Relaxed structures: Nb5Ir4Zn

One point defect at a time was put into Nb5Ir4Zn: Nb vacancy (site 1 of 3); Ir vacancy (site 2 of 2). The perfect cell has 40 atoms. Its lattice was held, and the atoms relaxed.

A neutral Nb vacancy (site 1 of 3) in Nb5Ir4Zn (P4/mmm), 40-atom cell, relaxed in r2SCAN:
{"group": "I4/mmm", "cell": {"a": 5.723, "c": 38.779}, "sites": [["Ir", "16m", 0.2412, 0.2412, 0.0464], ["Ir", "16m", 0.2492, 0.2492, 0.3519], ["Nb", "2b", 0, 0, 0.5], ["Nb", "4c", 0, 0.5, 0], ["Nb", "4e", 0, 0, 0.0995], ["Nb", "4e", 0, 0, 0.197], ["Nb", "4e", 0, 0, 0.3023], ["Nb", "4e", 0, 0, 0.4054], ["Nb", "8g", 0, 0.5, 0.0983], ["Nb", "8g", 0, 0.5, 0.1979], ["Zn", "8f", 0.25, 0.25, 0.25]]}

A neutral Nb vacancy (site 1 of 3) in Nb5Ir4Zn (P4/mmm), 40-atom cell, relaxed in PBEsol:
{"group": "I4/mmm", "cell": {"a": 5.682, "c": 38.601}, "sites": [["Ir", "16m", 0.2413, 0.2413, 0.0467], ["Ir", "16m", 0.2491, 0.2491, 0.3517], ["Nb", "2b", 0, 0, 0.5], ["Nb", "4c", 0, 0.5, 0], ["Nb", "4e", 0, 0, 0.0997], ["Nb", "4e", 0, 0, 0.1972], ["Nb", "4e", 0, 0, 0.302], ["Nb", "4e", 0, 0, 0.4052], ["Nb", "8g", 0, 0.5, 0.0984], ["Nb", "8g", 0, 0.5, 0.1981], ["Zn", "8f", 0.25, 0.25, 0.25]]}

A neutral Ir vacancy (site 2 of 2) in Nb5Ir4Zn (P4/mmm), 40-atom cell, relaxed in r2SCAN:
{"group": "I4mm", "cell": {"a": 5.723, "c": 38.779}, "sites": [["Ir", "2a", 0, 0, 0.1], ["Ir", "2a", 0, 0, 0.2004], ["Ir", "2a", 0, 0, 0.3015], ["Ir", "2a", 0, 0, 0.6], ["Ir", "2a", 0, 0, 0.7005], ["Ir", "2a", 0, 0, 0.8007], ["Ir", "2a", 0, 0, 0.9], ["Ir", "4b", 0, 0.5, 0.1], ["Ir", "4b", 0, 0.5, 0.2007], ["Ir", "4b", 0, 0.5, 0.3001], ["Ir", "4b", 0, 0.5, 0.3999], ["Nb", "8c", 0.2484, 0.2484, 0.8505], ["Nb", "8c", 0.2493, 0.2493, 0.4477], ["Nb", "8c", 0.2494, 0.2494, 0.2505], ["Nb", "8c", 0.2495, 0.2495, 0.6502], ["Nb", "8c", 0.2497, 0.2497, 0.0508], ["Zn", "2a", 0, 0, 0.4988], ["Zn", "2a", 0, 0, 0.999], ["Zn", "4b", 0, 0.5, 0.4994]]}

A neutral Ir vacancy (site 2 of 2) in Nb5Ir4Zn (P4/mmm), 40-atom cell, relaxed in PBEsol:
{"group": "I4mm", "cell": {"a": 5.682, "c": 38.601}, "sites": [["Ir", "2a", 0, 0, 0.0998], ["Ir", "2a", 0, 0, 0.2004], ["Ir", "2a", 0, 0, 0.3013], ["Ir", "2a", 0, 0, 0.5999], ["Ir", "2a", 0, 0, 0.7004], ["Ir", "2a", 0, 0, 0.801], ["Ir", "2a", 0, 0, 0.9002], ["Ir", "4b", 0, 0.5, 0.0998], ["Ir", "4b", 0, 0.5, 0.2007], ["Ir", "4b", 0, 0.5, 0.3003], ["Ir", "4b", 0, 0.5, 0.4], ["Nb", "8c", 0.2485, 0.2485, 0.4478], ["Nb", "8c", 0.2487, 0.2487, 0.8507], ["Nb", "8c", 0.2496, 0.2496, 0.6501], ["Nb", "8c", 0.2496, 0.2496, 0.2506], ["Nb", "8c", 0.2497, 0.2497, 0.0506], ["Zn", "2a", 0, 0, 0.4989], ["Zn", "2a", 0, 0, 0.9989], ["Zn", "4b", 0, 0.5, 0.4993]]}
